Relaxed structures from a DFT study of Be on Al's site in Al2O3 (R-3c)

They can include metastable forms and reference structures, such as a clean host or a free molecule. Learned potentials proposed many of the starting structures, and made any amorphous part.

A periodic cell (Al31BeO48, charge -1), relaxed in r2SCAN:
80
Lattice="-4.7595 -8.2436 0 -9.5189 0 0 -4.7595 -2.7479 -8.6638" pbc="T T T"
Al -9.512 -8.257 -8.414
Al -14.276 -8.245 -8.407
Al -11.909 -4.12 -8.413
Al -7.128 -4.113 -8.413
O -8.622 -9.669 -7.599
O -13.337 -9.623 -7.579
O -15.938 -8.368 -7.58
O -11.163 -8.35 -7.583
O -8.786 -6.764 -7.574
O -13.552 -6.743 -7.578
O -10.979 -5.497 -7.575
O -6.223 -5.497 -7.583
O -13.577 -4.185 -7.597
O -8.784 -4.231 -7.574
O -11.164 -2.645 -7.582
O -6.35 -2.637 -7.597
Be -4.756 -2.749 -7.184
Al -11.908 -6.875 -6.729
Al -7.127 -6.88 -6.729
Al -9.514 -2.737 -6.729
Al -16.725 -9.672 -6.244
Al -11.817 -9.652 -6.243
Al -9.517 -5.497 -6.249
Al -14.287 -5.412 -6.244
O -15.014 -9.732 -5.422
O -10.263 -9.681 -5.352
O -12.62 -8.141 -5.421
O -7.869 -8.136 -5.416
O -15.195 -6.864 -5.422
O -10.44 -6.862 -5.405
O -12.625 -5.605 -5.416
O -7.874 -5.615 -5.405
O -10.237 -4.015 -5.405
O -12.767 -2.76 -5.352
O -8.056 -2.751 -5.416
O -5.521 -4.054 -5.35
Al -14.276 -8.245 -4.598
Al -9.52 -8.248 -4.561
Al -11.897 -4.119 -4.562
Al -7.134 -4.126 -4.561
Al -4.758 -2.75 -4.235
Al -11.899 -6.87 -4.091
Al -7.136 -6.874 -4.091
Al -9.515 -2.747 -4.091
O -6.215 -8.251 -3.255
O -13.552 -6.979 -3.255
O -8.782 -1.26 -3.255
O -10.982 -8.22 -3.218
O -8.785 -6.978 -3.24
O -11.165 -5.389 -3.241
O -6.426 -5.405 -3.217
O -8.6 -4.123 -3.241
O -3.832 -4.12 -3.238
O -11.142 -2.866 -3.217
O -6.407 -2.865 -3.238
O -4.032 -1.262 -3.238
Al -9.517 -5.497 -2.395
Al -4.759 -5.485 -2.413
Al -7.125 -1.38 -2.413
Al -2.387 -1.382 -2.413
Al -9.514 -8.252 -1.924
Al -14.276 -8.245 -1.94
Al -11.904 -4.12 -1.924
Al -7.132 -4.118 -1.924
O -12.626 -8.357 -1.09
O -7.863 -8.353 -1.076
O -10.24 -6.762 -1.072
O -5.485 -6.761 -1.089
O -12.816 -5.501 -1.077
O -8.059 -5.491 -1.071
O -10.251 -4.238 -1.072
O -5.485 -4.236 -1.072
O -7.87 -2.638 -1.076
O -3.106 -2.635 -1.072
O -10.438 -1.374 -1.089
O -5.681 -1.376 -1.072
Al -11.896 -6.877 -0.233
Al -7.131 -6.867 -0.233
Al -9.523 -2.746 -0.233
Al -4.757 -2.749 -0.237

A periodic cell (Al31BeO48, charge +1), relaxed in r2SCAN:
80
Lattice="-4.7595 -8.2436 0 -9.5189 0 0 -4.7595 -2.7479 -8.6638" pbc="T T T"
Al -14.262 -8.253 -8.417
Al -9.523 -8.199 -8.447
Al -11.798 -4.059 -8.418
Al -7.104 -4.08 -8.416
O -13.343 -9.611 -7.579
O -8.595 -9.54 -7.602
O -15.913 -8.307 -7.609
O -11.17 -8.327 -7.593
O -8.765 -6.727 -7.595
O -13.559 -6.648 -7.587
O -10.977 -5.465 -7.564
O -6.124 -5.414 -7.565
O -8.76 -4.222 -7.588
O -11.106 -2.572 -7.624
O -6.373 -2.59 -7.605
Be -4.912 -2.33 -6.974
O -13.33 -3.72 -6.937
Al -11.907 -6.864 -6.739
Al -7.12 -6.842 -6.732
Al -9.492 -2.749 -6.736
Al -16.633 -9.577 -6.362
Al -11.885 -9.638 -6.259
Al -9.512 -5.516 -6.261
Al -14.32 -5.441 -6.126
O -12.747 -3.015 -5.7
O -10.194 -9.787 -5.478
O -15.035 -9.747 -5.426
O -12.637 -8.162 -5.422
O -7.857 -8.174 -5.429
O -15.211 -6.89 -5.405
O -10.438 -6.899 -5.426
O -12.629 -5.66 -5.394
O -7.88 -5.644 -5.407
O -10.229 -4.039 -5.417
O -8.067 -2.754 -5.407
O -5.573 -4.106 -5.237
Al -14.29 -8.267 -4.572
Al -9.51 -8.289 -4.605
Al -11.839 -4.244 -4.546
Al -7.203 -4.161 -4.531
Al -11.904 -6.93 -4.098
Al -7.144 -6.9 -4.077
Al -9.527 -2.755 -4.103
Al -4.886 -2.821 -4.129
O -10.98 -8.286 -3.258
O -8.797 -7.024 -3.256
O -11.175 -5.431 -3.256
O -3.838 -4.131 -3.283
O -11.2 -2.88 -3.302
O -4.032 -1.34 -3.327
O -6.224 -8.276 -3.243
O -13.555 -7.006 -3.246
O -6.465 -5.422 -3.186
O -8.631 -4.129 -3.224
O -6.474 -2.865 -3.196
O -8.808 -1.279 -3.235
Al -9.528 -5.536 -2.416
Al -4.783 -5.509 -2.425
Al -7.162 -1.374 -2.394
Al -2.407 -1.398 -2.432
Al -11.938 -4.133 -1.954
Al -9.519 -8.253 -1.944
Al -14.291 -8.243 -1.922
Al -7.15 -4.118 -1.891
O -7.86 -8.364 -1.104
O -10.249 -6.77 -1.103
O -5.491 -6.753 -1.088
O -12.836 -5.486 -1.114
O -8.086 -5.479 -1.059
O -10.293 -4.283 -1.12
O -5.487 -4.209 -1.08
O -3.081 -2.635 -1.092
O -5.67 -1.375 -1.09
O -12.643 -8.366 -1.035
O -7.906 -2.593 -0.986
O -10.401 -1.385 -1.049
Al -7.135 -6.857 -0.251
Al -11.905 -6.835 -0.285
Al -9.6 -2.866 -0.339
Al -4.727 -2.731 -0.245

A periodic cell (Al31BeO48, charge +3), relaxed in r2SCAN:
80
Lattice="-4.7595 -8.2436 0 -9.5189 0 0 -4.7595 -2.7479 -8.6638" pbc="T T T"
Al -9.643 -8.052 -8.581
Al -7.175 -4.143 -8.482
Al -14.242 -8.216 -8.445
Al -11.958 -4.098 -8.398
O -13.369 -9.62 -7.617
O -15.998 -8.357 -7.619
O -11.127 -8.375 -7.586
O -13.539 -6.769 -7.574
O -8.816 -6.762 -7.607
O -10.991 -5.476 -7.595
O -6.224 -5.478 -7.594
O -13.6 -4.252 -7.573
O -8.815 -4.224 -7.612
O -6.444 -2.674 -7.588
O -11.293 -2.539 -7.549
Be -5.201 -3.343 -6.92
Al -7.161 -6.818 -6.768
Al -9.512 -2.759 -6.757
Al -11.876 -6.867 -6.745
O -9.099 -10.226 -6.36
Al -11.954 -9.634 -6.352
Al -9.52 -5.482 -6.279
Al -16.435 -9.474 -6.203
Al -14.239 -5.549 -6.243
O -7.851 -8.115 -5.458
O -14.903 -9.709 -5.409
O -10.128 -9.667 -5.434
O -12.569 -8.154 -5.431
O -15.18 -6.889 -5.429
O -10.413 -6.85 -5.417
O -12.6 -5.61 -5.41
O -7.86 -5.6 -5.444
O -10.258 -3.986 -5.447
O -5.461 -3.998 -5.424
O -8.029 -2.746 -5.439
O -12.82 -2.501 -5.378
Al -7.138 -4.124 -4.601
Al -14.214 -8.224 -4.549
Al -9.432 -8.115 -4.517
Al -11.802 -4.246 -4.507
Al -11.866 -6.9 -4.102
Al -7.08 -6.842 -4.105
Al -9.475 -2.725 -4.094
Al -4.769 -2.797 -3.966
O -10.936 -8.26 -3.284
O -6.192 -8.229 -3.261
O -13.514 -6.98 -3.255
O -8.73 -6.962 -3.256
O -6.386 -5.359 -3.274
O -8.588 -4.11 -3.269
O -3.793 -4.145 -3.27
O -11.191 -2.854 -3.332
O -6.417 -2.827 -3.274
O -4.023 -1.26 -3.256
O -11.148 -5.416 -3.219
O -8.766 -1.243 -3.238
Al -4.752 -5.515 -2.47
Al -9.473 -5.485 -2.421
Al -7.133 -1.358 -2.397
Al -2.356 -1.365 -2.436
Al -7.16 -4.086 -1.951
Al -9.481 -8.255 -1.934
Al -14.278 -8.246 -1.917
Al -11.895 -4.121 -1.891
O -5.491 -4.156 -1.161
O -7.851 -8.362 -1.108
O -10.171 -6.752 -1.119
O -5.458 -6.734 -1.053
O -8.028 -5.473 -1.091
O -10.244 -4.235 -1.088
O -7.873 -2.605 -1.088
O -3.126 -2.638 -1.109
O -10.448 -1.382 -1.109
O -5.708 -1.312 -1.076
O -12.649 -8.299 -1.038
O -12.84 -5.519 -1.028
Al -11.761 -6.859 -0.38
Al -7.14 -6.885 -0.29
Al -9.523 -2.744 -0.256
Al -4.791 -2.672 -0.265

A periodic cell (Al31BeO48, atomic moments summing to 0.9 μB), relaxed in r2SCAN:
80
Lattice="-4.7595 -8.2436 0 -9.5189 0 0 -4.7595 -2.7479 -8.6638" pbc="T T T"
Al -14.276 -8.246 -8.41
Al -9.515 -8.244 -8.417
Al -11.898 -4.124 -8.417
Al -7.138 -4.121 -8.418
O -8.628 -9.666 -7.603
O -13.335 -9.625 -7.581
O -15.941 -8.368 -7.582
O -11.159 -8.36 -7.578
O -8.786 -6.761 -7.574
O -13.547 -6.742 -7.584
O -10.978 -5.497 -7.574
O -6.216 -5.488 -7.574
O -13.576 -4.181 -7.599
O -8.786 -4.23 -7.573
O -11.175 -2.643 -7.576
O -6.347 -2.648 -7.594
Be -4.753 -2.742 -7.384
Al -11.9 -6.877 -6.732
Al -7.13 -6.878 -6.735
Al -9.517 -2.74 -6.732
Al -16.717 -9.664 -6.256
Al -11.829 -9.649 -6.255
Al -9.518 -5.496 -6.25
Al -14.274 -5.441 -6.271
O -15.013 -9.734 -5.424
O -12.621 -8.135 -5.423
O -7.876 -8.143 -5.421
O -15.199 -6.863 -5.424
O -10.44 -6.865 -5.404
O -12.627 -5.597 -5.42
O -7.871 -5.614 -5.404
O -10.239 -4.015 -5.402
O -8.053 -2.751 -5.42
O -10.291 -9.695 -5.305
O -5.507 -4.095 -5.283
O -12.762 -2.746 -5.306
Al -14.276 -8.246 -4.598
Al -9.511 -8.236 -4.549
Al -11.883 -4.139 -4.543
Al -7.181 -4.116 -4.542
Al -4.753 -2.741 -4.163
Al -11.901 -6.875 -4.091
Al -7.134 -6.878 -4.098
Al -9.522 -2.741 -4.092
O -6.215 -8.248 -3.258
O -13.551 -6.978 -3.257
O -8.782 -1.259 -3.258
O -10.98 -8.226 -3.219
O -8.78 -6.977 -3.243
O -11.166 -5.393 -3.24
O -6.411 -5.395 -3.232
O -8.604 -4.119 -3.238
O -3.831 -4.124 -3.229
O -11.148 -2.861 -3.219
O -6.413 -2.866 -3.23
O -4.024 -1.255 -3.229
Al -9.517 -5.499 -2.396
Al -4.748 -5.491 -2.403
Al -7.131 -1.378 -2.408
Al -2.38 -1.376 -2.404
Al -14.276 -8.244 -1.955
Al -9.513 -8.251 -1.913
Al -11.905 -4.119 -1.914
Al -7.132 -4.11 -1.91
O -12.629 -8.354 -1.09
O -7.861 -8.354 -1.074
O -10.237 -6.762 -1.073
O -5.488 -6.763 -1.093
O -12.817 -5.501 -1.073
O -8.056 -5.489 -1.079
O -10.252 -4.239 -1.073
O -5.484 -4.237 -1.071
O -7.87 -2.633 -1.073
O -3.105 -2.635 -1.069
O -10.434 -1.371 -1.09
O -5.681 -1.375 -1.07
Al -11.889 -6.874 -0.244
Al -7.138 -6.864 -0.244
Al -9.524 -2.75 -0.248
Al -4.757 -2.748 -0.235

A periodic cell (Al31BeO48, charge +2, atomic moments summing to 0.9 μB), relaxed in r2SCAN:
80
Lattice="-4.7595 -8.2436 0 -9.5189 0 0 -4.7595 -2.7479 -8.6638" pbc="T T T"
Al -9.641 -8.06 -8.576
Al -7.153 -4.135 -8.46
Al -14.238 -8.231 -8.442
Al -11.947 -4.106 -8.4
O -13.346 -9.616 -7.601
O -16.01 -8.38 -7.619
O -11.12 -8.366 -7.574
O -13.545 -6.785 -7.579
O -8.815 -6.768 -7.604
O -10.988 -5.485 -7.596
O -6.232 -5.504 -7.601
O -13.598 -4.302 -7.6
O -8.802 -4.229 -7.605
O -6.408 -2.667 -7.581
O -11.219 -2.575 -7.572
Be -5.095 -3.243 -6.917
Al -7.164 -6.835 -6.762
Al -9.496 -2.751 -6.753
Al -11.889 -6.869 -6.738
O -8.761 -10.318 -6.55
Al -11.892 -9.629 -6.285
Al -14.258 -5.533 -6.263
Al -9.526 -5.48 -6.273
Al -16.495 -9.517 -6.221
O -5.461 -3.98 -5.456
O -14.931 -9.705 -5.414
O -12.6 -8.128 -5.422
O -7.853 -8.114 -5.444
O -15.192 -6.881 -5.433
O -10.429 -6.841 -5.412
O -12.615 -5.601 -5.417
O -7.864 -5.599 -5.445
O -10.255 -3.991 -5.438
O -8.047 -2.749 -5.433
O -10.329 -9.625 -5.259
O -12.77 -2.575 -5.346
Al -14.237 -8.222 -4.558
Al -7.133 -4.121 -4.607
Al -9.471 -8.156 -4.545
Al -11.836 -4.206 -4.532
Al -11.881 -6.884 -4.101
Al -7.105 -6.853 -4.109
Al -9.489 -2.727 -4.095
Al -4.793 -2.734 -4.073
O -6.2 -8.226 -3.254
O -13.53 -6.97 -3.251
O -8.754 -6.963 -3.264
O -6.395 -5.365 -3.281
O -8.594 -4.113 -3.267
O -3.818 -4.113 -3.283
O -11.181 -2.853 -3.304
O -6.42 -2.843 -3.269
O -10.97 -8.228 -3.232
O -11.166 -5.397 -3.227
O -8.772 -1.239 -3.239
O -4.021 -1.249 -3.248
Al -4.756 -5.489 -2.481
Al -9.487 -5.485 -2.426
Al -7.135 -1.369 -2.4
Al -2.364 -1.365 -2.428
Al -7.158 -4.093 -1.958
Al -9.481 -8.252 -1.943
Al -14.283 -8.235 -1.916
Al -11.896 -4.109 -1.911
O -5.489 -4.161 -1.156
O -7.851 -8.357 -1.095
O -10.17 -6.749 -1.114
O -8.025 -5.478 -1.091
O -10.246 -4.243 -1.089
O -7.872 -2.613 -1.097
O -3.122 -2.635 -1.101
O -10.445 -1.38 -1.107
O -5.704 -1.322 -1.083
O -12.66 -8.3 -1.018
O -5.462 -6.731 -1.044
O -12.837 -5.514 -1.037
Al -11.761 -6.865 -0.374
Al -7.137 -6.886 -0.252
Al -9.523 -2.755 -0.26
Al -4.782 -2.673 -0.265

A periodic cell (Al31BeO48, charge +3), relaxed in r2SCAN:
80
Lattice="-4.7595 -8.2436 0 -9.5189 0 0 -4.7595 -2.7479 -8.6638" pbc="T T T"
Al -9.661 -8.056 -8.549
Al -7.123 -4.225 -8.481
Al -14.277 -8.218 -8.438
Al -11.892 -4.103 -8.439
O -13.357 -9.615 -7.604
O -16.007 -8.416 -7.599
O -11.208 -8.297 -7.596
O -13.553 -6.776 -7.572
O -8.811 -6.765 -7.6
O -10.949 -5.454 -7.6
O -6.211 -5.519 -7.572
O -13.49 -4.305 -7.561
O -8.747 -4.217 -7.601
O -11.252 -2.575 -7.567
O -6.354 -2.518 -7.556
O -9.868 -10.322 -7.071
Al -7.172 -6.893 -6.758
Al -11.887 -6.796 -6.743
Al -9.499 -2.767 -6.747
Be -4.348 -3.354 -6.41
Al -9.504 -5.481 -6.261
Al -12.037 -9.499 -6.243
Al -14.302 -5.613 -6.246
Al -16.508 -9.632 -6.141
O -7.905 -8.201 -5.501
O -8.012 -2.736 -5.461
O -14.918 -9.728 -5.39
O -10.328 -9.655 -5.419
O -12.649 -8.069 -5.395
O -15.226 -6.93 -5.412
O -10.432 -6.84 -5.424
O -12.622 -5.588 -5.414
O -7.849 -5.626 -5.432
O -10.225 -3.989 -5.433
O -5.404 -4.05 -5.402
O -12.792 -2.736 -5.412
Al -9.472 -8.151 -4.568
Al -7.103 -4.118 -4.617
Al -14.261 -8.23 -4.515
Al -11.841 -4.137 -4.542
Al -11.896 -6.847 -4.101
Al -7.099 -6.839 -4.086
Al -9.479 -2.737 -4.077
Al -4.714 -2.77 -4.047
O -10.957 -8.257 -3.304
O -8.747 -6.976 -3.266
O -6.385 -5.363 -3.261
O -8.566 -4.107 -3.28
O -6.383 -2.825 -3.299
O -4.006 -1.25 -3.271
O -6.206 -8.229 -3.233
O -13.535 -6.967 -3.226
O -11.152 -5.39 -3.233
O -3.789 -4.124 -3.232
O -11.135 -2.855 -3.25
O -8.769 -1.242 -3.23
Al -4.745 -5.481 -2.452
Al -9.484 -5.472 -2.438
Al -7.122 -1.368 -2.421
Al -2.343 -1.377 -2.428
Al -7.144 -4.081 -1.975
Al -14.268 -8.222 -1.894
Al -9.456 -8.248 -1.945
Al -11.883 -4.122 -1.909
O -5.491 -4.156 -1.15
O -7.816 -8.349 -1.051
O -10.168 -6.756 -1.125
O -8.056 -5.446 -1.117
O -10.245 -4.237 -1.071
O -7.849 -2.606 -1.101
O -3.107 -2.633 -1.102
O -5.675 -1.315 -1.095
O -12.634 -8.299 -1.035
O -5.479 -6.721 -1.026
O -12.841 -5.518 -1.013
O -10.418 -1.359 -1.041
Al -11.758 -6.856 -0.369
Al -7.18 -6.788 -0.312
Al -4.766 -2.682 -0.266
Al -9.485 -2.754 -0.242

A periodic cell (Al31BeO48, charge +2, atomic moments summing to 0.9 μB), relaxed in r2SCAN:
80
Lattice="-4.7595 -8.2436 0 -9.5189 0 0 -4.7595 -2.7479 -8.6638" pbc="T T T"
Al -11.773 -4.064 -8.461
Al -14.268 -8.253 -8.427
Al -9.522 -8.187 -8.448
Al -7.109 -4.071 -8.422
O -13.349 -9.605 -7.591
O -8.6 -9.53 -7.608
O -15.916 -8.31 -7.612
O -11.166 -8.332 -7.596
O -13.55 -6.65 -7.599
O -8.767 -6.718 -7.604
O -10.983 -5.459 -7.574
O -8.765 -4.215 -7.593
O -11.14 -2.59 -7.614
O -6.379 -2.589 -7.602
O -6.111 -5.392 -7.545
Be -4.919 -2.293 -6.994
Al -7.128 -6.844 -6.751
O -13.445 -3.672 -6.818
Al -11.895 -6.865 -6.747
Al -9.506 -2.744 -6.748
Al -16.643 -9.58 -6.359
Al -11.899 -9.63 -6.272
Al -9.519 -5.511 -6.27
Al -14.288 -5.516 -6.163
O -12.782 -2.995 -5.63
O -10.205 -9.841 -5.471
O -15.039 -9.746 -5.431
O -12.634 -8.158 -5.431
O -7.87 -8.175 -5.438
O -15.216 -6.902 -5.419
O -10.437 -6.903 -5.435
O -12.626 -5.656 -5.4
O -7.881 -5.635 -5.415
O -10.228 -4.035 -5.417
O -8.073 -2.746 -5.42
O -5.583 -4.212 -5.121
Al -14.283 -8.27 -4.579
Al -9.517 -8.289 -4.608
Al -11.833 -4.242 -4.543
Al -7.305 -4.134 -4.526
Al -11.898 -6.927 -4.103
Al -7.153 -6.928 -4.116
Al -4.854 -2.787 -4.063
Al -9.555 -2.737 -4.104
O -10.969 -8.282 -3.271
O -6.22 -8.266 -3.251
O -13.548 -7.002 -3.254
O -8.785 -7.008 -3.262
O -11.174 -5.427 -3.258
O -6.407 -5.403 -3.259
O -3.837 -4.127 -3.275
O -11.206 -2.875 -3.296
O -4.026 -1.317 -3.314
O -8.637 -4.115 -3.218
O -6.479 -2.863 -3.206
O -8.808 -1.275 -3.244
Al -9.529 -5.534 -2.419
Al -4.739 -5.513 -2.407
Al -7.163 -1.354 -2.412
Al -2.396 -1.385 -2.426
Al -14.289 -8.24 -1.931
Al -9.509 -8.243 -1.945
Al -11.926 -4.126 -1.948
Al -7.15 -4.075 -1.871
O -7.855 -8.357 -1.106
O -10.244 -6.768 -1.103
O -5.497 -6.74 -1.111
O -12.83 -5.479 -1.112
O -8.063 -5.473 -1.09
O -10.284 -4.278 -1.115
O -5.484 -4.204 -1.092
O -3.07 -2.629 -1.089
O -10.4 -1.375 -1.051
O -5.662 -1.374 -1.107
O -12.641 -8.36 -1.042
O -7.905 -2.58 -0.991
Al -7.136 -6.853 -0.26
Al -11.906 -6.832 -0.285
Al -9.599 -2.852 -0.346
Al -4.715 -2.725 -0.253

A periodic cell (Al75BeO114, charge -1), relaxed in r2SCAN:
190
Lattice="7.1392 9.6176 4.3319 11.8987 -1.3739 -4.3319 -4.7595 10.9915 -4.3319" pbc="T T T"
O 7.84 8.177 -7.61
O 5.539 9.731 -7.609
O 8.036 10.946 -7.61
Be 7.139 9.618 -7.226
Al 7.128 6.958 -6.247
Al 9.448 10.938 -6.248
Al 4.842 10.957 -6.247
O 8.788 4.233 -5.42
O 6.217 5.504 -5.425
O 10.977 5.494 -5.417
O 4.02 6.754 -5.41
O 8.793 6.763 -5.424
O 6.375 8.31 -5.352
O 11.178 8.349 -5.41
O 1.649 8.356 -5.417
O 3.839 9.613 -5.423
O 8.653 9.61 -5.352
O 1.651 10.882 -5.42
O 6.388 10.934 -5.351
O 11.162 10.877 -5.424
O 4.036 12.475 -5.425
O 8.784 12.478 -5.424
O 10.978 13.738 -5.42
O 6.217 13.751 -5.41
O 8.791 15.004 -5.417
Al 7.135 4.131 -4.583
Al 11.894 4.117 -4.572
Al 4.766 8.242 -4.565
Al -0.002 8.25 -4.572
Al 9.516 8.25 -4.566
Al 2.389 12.365 -4.583
Al 7.135 12.362 -4.566
Al 11.893 12.358 -4.583
Al 9.525 16.487 -4.572
Al 7.139 9.617 -4.246
Al 11.901 1.362 -4.088
Al 4.76 5.498 -4.096
Al 9.515 5.499 -4.097
Al -2.393 9.621 -4.088
Al 2.383 9.619 -4.097
Al 11.896 9.617 -4.096
Al 4.761 13.738 -4.095
Al 9.517 13.736 -4.097
Al 11.907 17.87 -4.087
O 8.077 -0.005 -3.259
O 10.253 1.265 -3.259
O 7.869 2.861 -3.253
O 12.627 2.853 -3.251
O 5.68 4.12 -3.254
O 10.438 4.122 -3.251
O 7.865 5.386 -3.252
O -1.464 8.248 -3.251
O 0.729 9.509 -3.252
O -1.653 11.096 -3.26
O 3.11 11.105 -3.253
O 12.629 11.103 -3.254
O 0.921 12.363 -3.253
O 10.441 12.364 -3.252
O -1.665 13.616 -3.257
O 3.107 13.63 -3.255
O 12.625 13.63 -3.252
O 10.249 15.223 -3.252
O 15.003 15.243 -3.257
O 12.815 16.492 -3.259
O 10.253 17.753 -3.251
O 3.106 5.381 -3.25
O 12.628 5.382 -3.25
O 0.726 6.981 -3.25
O 5.47 6.962 -3.221
O 10.254 6.973 -3.249
O 3.291 8.242 -3.249
O 8.068 8.244 -3.245
O 12.824 8.243 -3.25
O 5.484 9.501 -3.245
O 10.273 9.5 -3.221
O 7.864 11.11 -3.245
O 5.674 12.392 -3.219
O 7.871 13.639 -3.249
O 5.487 15.229 -3.249
O 8.062 16.49 -3.249
Al 4.762 2.747 -2.408
Al 9.519 2.737 -2.405
Al 14.277 2.731 -2.406
Al -2.395 6.88 -2.406
Al 2.378 6.868 -2.407
Al 7.138 6.884 -2.421
Al 11.9 6.871 -2.407
Al -0.011 10.995 -2.405
Al 4.772 10.985 -2.422
Al 9.507 10.985 -2.421
Al 14.277 10.995 -2.409
Al 2.376 15.112 -2.409
Al 7.138 15.115 -2.406
Al 11.907 15.121 -2.404
Al 9.534 19.244 -2.406
Al 4.76 -0.001 -1.929
Al 2.378 4.121 -1.928
Al 7.139 4.125 -1.931
Al 11.898 4.12 -1.926
Al -0.003 8.245 -1.926
Al 4.762 8.249 -1.933
Al 9.512 8.244 -1.933
Al 14.279 8.244 -1.928
Al 2.381 12.364 -1.931
Al 7.142 12.36 -1.934
Al 11.896 12.365 -1.931
Al 16.658 12.368 -1.93
Al -0.002 16.487 -1.929
Al 4.759 16.489 -1.928
Al 9.52 16.489 -1.927
O 4.03 1.484 -1.087
O 1.456 2.748 -1.087
O 6.217 2.748 -1.087
O -0.73 4.01 -1.088
O 4.029 4.009 -1.085
O 8.787 4.013 -1.085
O 1.647 5.605 -1.083
O 6.411 5.604 -1.082
O 11.173 5.607 -1.083
O 15.929 5.608 -1.088
O 3.833 6.871 -1.081
O 8.599 6.866 -1.082
O 13.36 6.868 -1.084
O 1.649 8.13 -1.083
O 6.408 8.129 -1.079
O 11.17 8.129 -1.081
O 15.929 8.132 -1.087
O 4.025 9.729 -1.083
O 8.793 9.731 -1.079
O 13.551 9.73 -1.086
O 1.461 10.993 -1.086
O 6.214 10.994 -1.08
O 10.978 10.994 -1.082
O 15.737 10.992 -1.088
O 4.027 12.255 -1.082
O 8.792 12.258 -1.083
O 13.549 12.256 -1.087
O 11.168 13.848 -1.085
O 1.649 13.851 -1.087
O 6.413 13.854 -1.081
O 3.836 15.116 -1.085
O 8.595 15.117 -1.083
O 1.649 16.377 -1.087
O 6.41 16.381 -1.083
O 4.031 17.974 -1.087
O 6.216 19.236 -1.088
Al 7.138 9.618 -0.255
Al 2.376 1.371 -0.239
Al 4.758 5.495 -0.245
Al 9.52 5.496 -0.243
Al 2.378 9.617 -0.243
Al 11.899 9.618 -0.245
Al 16.662 9.617 -0.238
Al 4.758 13.741 -0.245
Al 9.517 13.741 -0.243
Al 2.378 17.866 -0.239
Al 4.753 2.741 0.241
Al 2.38 6.867 0.24
Al 7.139 6.869 0.233
Al 11.901 6.873 0.24
Al 4.757 10.992 0.231
Al 9.519 10.993 0.233
Al 14.286 10.99 0.24
Al 2.376 15.123 0.241
Al 7.135 15.114 0.24
O 5.484 4.229 1.08
O 3.299 5.489 1.082
O 8.059 5.496 1.082
O 5.486 6.756 1.078
O 10.249 6.76 1.082
O 3.109 8.354 1.082
O 7.869 8.355 1.075
O 12.634 8.357 1.082
O 5.68 9.617 1.075
O 10.443 9.619 1.078
O 3.108 10.882 1.082
O 7.866 10.881 1.075
O 12.632 10.879 1.079
O 5.485 12.479 1.077
O 10.249 12.477 1.082
O 3.299 13.745 1.08
O 8.058 13.74 1.083
O 5.483 15.008 1.082
Al 4.76 8.243 1.923
Al 9.519 8.246 1.923
Al 7.136 12.365 1.922
Al 7.138 9.618 2.388
O 6.217 8.242 3.232
O 8.791 9.508 3.231
O 6.408 11.105 3.232
